Relaxed structures: TaNb3

In TaNb3, every Nb atom was replaced by Ti or Fe. Each began in the structure of TaNb3, and the atoms and the lattice relaxed within its symmetry.

TaTi3 (Fm-3m), spin-polarized, unstable to distortion according to a learned potential, relaxed in PBE (VASP):
{"group": "Fm-3m", "cell": {"a": 6.528}, "sites": [["Ta", "4b", 0, 0, 0.5], ["Ti", "4a", 0, 0, 0], ["Ti", "8c", 0.25, 0.25, 0.25]]}
